Relaxed structures: NbPt4S6Se4

A uniaxial stress strained NbPt4S6Se4 along [11-20]. Positive strain is tensile. The atoms and the rest of the lattice relaxed, so that the only stress is the imposed one.

NbPt4S6Se4 (P3m1), +0.8% uniaxial strain along [11-20], relaxed in r2SCAN+rVV10 (VASP):
{"group": "Cm", "cell": {"a": 6.189, "b": 3.609, "c": 27.157, "beta": 90.33}, "sites": [["Nb", "2a", 0.0002, 0, 0.4], ["Pt", "2a", 0, 0, 0.8079], ["Pt", "2a", 0.0001, 0, 0.9925], ["Pt", "2a", 0.0008, 0, 0.6095], ["Pt", "2a", 0.4992, 0.5, 0.191], ["S", "2a", 0.1661, 0.5, 0.2356], ["S", "2a", 0.1669, 0.5, 0.8523], ["S", "2a", 0.167, 0.5, 0.4521], ["S", "2a", 0.3324, 0, 0.1466], ["S", "2a", 0.3332, 0, 0.7634], ["S", "2a", 0.3332, 0, 0.9474], ["Se", "2a", 0.1668, 0.5, 0.0426], ["Se", "2a", 0.1675, 0.5, 0.6601], ["Se", "2a", 0.3327, 0, 0.3403], ["Se", "2a", 0.3341, 0, 0.5586]]}

NbPt4S6Se4 (P3m1), +0.8% uniaxial strain along [11-20], relaxed in rev-vdW-DF2 (VASP):
{"group": "Cm", "cell": {"a": 6.233, "b": 3.635, "c": 26.059, "beta": 90.31}, "sites": [["Nb", "2a", 0.4997, 0.5, 0.4], ["Pt", "2a", 0.0003, 0, 0.8081], ["Pt", "2a", 0.0003, 0, 0.9914], ["Pt", "2a", 0.001, 0, 0.6131], ["Pt", "2a", 0.499, 0.5, 0.1885], ["S", "2a", 0.1658, 0.5, 0.235], ["S", "2a", 0.1666, 0.5, 0.4544], ["S", "2a", 0.167, 0.5, 0.8544], ["S", "2a", 0.3322, 0, 0.1423], ["S", "2a", 0.3335, 0, 0.9444], ["S", "2a", 0.3335, 0, 0.7617], ["Se", "2a", 0.1669, 0.5, 0.0438], ["Se", "2a", 0.1675, 0.5, 0.6658], ["Se", "2a", 0.3324, 0, 0.3375], ["Se", "2a", 0.3343, 0, 0.5597]]}

NbPt4S6Se4 (P3m1), +1.6% uniaxial strain along [11-20], relaxed in r2SCAN+rVV10 (VASP):
{"group": "Cm", "cell": {"a": 6.177, "b": 3.638, "c": 27.007, "beta": 90.66}, "sites": [["Nb", "2a", 0.0004, 0, 0.4], ["Pt", "2a", 0, 0, 0.808], ["Pt", "2a", 0.0002, 0, 0.9923], ["Pt", "2a", 0.0014, 0, 0.61], ["Pt", "2a", 0.4984, 0.5, 0.1906], ["S", "2a", 0.1655, 0.5, 0.2352], ["S", "2a", 0.1671, 0.5, 0.8524], ["S", "2a", 0.1673, 0.5, 0.4522], ["S", "2a", 0.3314, 0, 0.1461], ["S", "2a", 0.333, 0, 0.7634], ["S", "2a", 0.3332, 0, 0.9472], ["Se", "2a", 0.1669, 0.5, 0.0425], ["Se", "2a", 0.1681, 0.5, 0.6607], ["Se", "2a", 0.3321, 0, 0.3401], ["Se", "2a", 0.3347, 0, 0.5591]]}

NbPt4S6Se4 (P3m1), +1.6% uniaxial strain along [11-20], relaxed in rev-vdW-DF2 (VASP):
{"group": "Cm", "cell": {"a": 6.221, "b": 3.664, "c": 25.919, "beta": 90.61}, "sites": [["Nb", "2a", 0.4999, 0.5, 0.4], ["Pt", "2a", 0.0002, 0, 0.9914], ["Pt", "2a", 0.0005, 0, 0.8081], ["Pt", "2a", 0.0014, 0, 0.6134], ["Pt", "2a", 0.4984, 0.5, 0.1882], ["S", "2a", 0.1654, 0.5, 0.2347], ["S", "2a", 0.1668, 0.5, 0.4544], ["S", "2a", 0.1673, 0.5, 0.8545], ["S", "2a", 0.3316, 0, 0.1419], ["S", "2a", 0.3334, 0, 0.9444], ["S", "2a", 0.3337, 0, 0.7617], ["Se", "2a", 0.1667, 0.5, 0.0438], ["Se", "2a", 0.1679, 0.5, 0.6662], ["Se", "2a", 0.332, 0, 0.3373], ["Se", "2a", 0.3349, 0, 0.56]]}

NbPt4S6Se4 (P3m1), +2.4% uniaxial strain along [11-20], relaxed in r2SCAN+rVV10 (VASP):
{"group": "Cm", "cell": {"a": 6.165, "b": 3.666, "c": 26.858, "beta": 90.98}, "sites": [["Nb", "2a", 0.0008, 0, 0.4], ["Pt", "2a", 0.0002, 0, 0.9923], ["Pt", "2a", 0.002, 0, 0.6105], ["Pt", "2a", 0.4978, 0.5, 0.1901], ["Pt", "2a", 0.5, 0.5, 0.8081], ["S", "2a", 0.1652, 0.5, 0.2348], ["S", "2a", 0.1672, 0.5, 0.8526], ["S", "2a", 0.1677, 0.5, 0.4523], ["S", "2a", 0.3307, 0, 0.1457], ["S", "2a", 0.3328, 0, 0.7635], ["S", "2a", 0.333, 0, 0.9471], ["Se", "2a", 0.167, 0.5, 0.0424], ["Se", "2a", 0.1687, 0.5, 0.6612], ["Se", "2a", 0.3316, 0, 0.3399], ["Se", "2a", 0.3352, 0, 0.5595]]}

NbPt4S6Se4 (P3m1), +2.4% uniaxial strain along [11-20], relaxed in rev-vdW-DF2 (VASP):
{"group": "Cm", "cell": {"a": 6.208, "b": 3.693, "c": 25.787, "beta": 90.94}, "sites": [["Nb", "2a", 0.4999, 0.5, 0.3999], ["Pt", "2a", 0.0005, 0, 0.9916], ["Pt", "2a", 0.0005, 0, 0.8081], ["Pt", "2a", 0.0018, 0, 0.6138], ["Pt", "2a", 0.4979, 0.5, 0.1878], ["S", "2a", 0.1651, 0.5, 0.2344], ["S", "2a", 0.167, 0.5, 0.4544], ["S", "2a", 0.1676, 0.5, 0.8545], ["S", "2a", 0.3308, 0, 0.1415], ["S", "2a", 0.3335, 0, 0.9445], ["S", "2a", 0.3335, 0, 0.7617], ["Se", "2a", 0.167, 0.5, 0.044], ["Se", "2a", 0.1683, 0.5, 0.6665], ["Se", "2a", 0.3313, 0, 0.337], ["Se", "2a", 0.3353, 0, 0.5603]]}

NbPt4S6Se4 (P3m1), +2.4% uniaxial strain along [11-20], other dimensions held, relaxed in r2SCAN+rVV10 (VASP):
{"group": "Cm", "cell": {"a": 6.201, "b": 3.666, "c": 27.306, "beta": 90.0}, "sites": [["Nb", "2a", 0.4986, 0.5, 0.6], ["Pt", "2a", 0.0027, 0, 0.1918], ["Pt", "2a", 0.0055, 0, 0.3898], ["Pt", "2a", 0.4954, 0.5, 0.8096], ["Pt", "2a", 0.4984, 0.5, 0.0078], ["S", "2a", 0.1602, 0.5, 0.7658], ["S", "2a", 0.1624, 0.5, 0.5486], ["S", "2a", 0.1674, 0.5, 0.1482], ["S", "2a", 0.3308, 0, 0.8533], ["S", "2a", 0.3339, 0, 0.0521], ["S", "2a", 0.3382, 0, 0.2356], ["Se", "2a", 0.1625, 0.5, 0.9586], ["Se", "2a", 0.1694, 0.5, 0.34], ["Se", "2a", 0.333, 0, 0.659], ["Se", "2a", 0.3415, 0, 0.4398]]}

NbPt4S6Se4 (P3m1), +2.4% uniaxial strain along [11-20], other dimensions held, relaxed in rev-vdW-DF2 (VASP):
{"group": "Cm", "cell": {"a": 6.246, "b": 3.693, "c": 26.208, "beta": 90.0}, "sites": [["Nb", "2a", 0.4981, 0.5, 0.6], ["Pt", "2a", 0.002, 0, 0.1917], ["Pt", "2a", 0.0061, 0, 0.3862], ["Pt", "2a", 0.4955, 0.5, 0.8121], ["Pt", "2a", 0.4988, 0.5, 0.0088], ["S", "2a", 0.1604, 0.5, 0.7664], ["S", "2a", 0.1625, 0.5, 0.5465], ["S", "2a", 0.1669, 0.5, 0.1462], ["S", "2a", 0.3307, 0, 0.8575], ["S", "2a", 0.334, 0, 0.055], ["S", "2a", 0.3373, 0, 0.2373], ["Se", "2a", 0.1628, 0.5, 0.9573], ["Se", "2a", 0.17, 0.5, 0.3343], ["Se", "2a", 0.3328, 0, 0.6618], ["Se", "2a", 0.3421, 0, 0.4387]]}
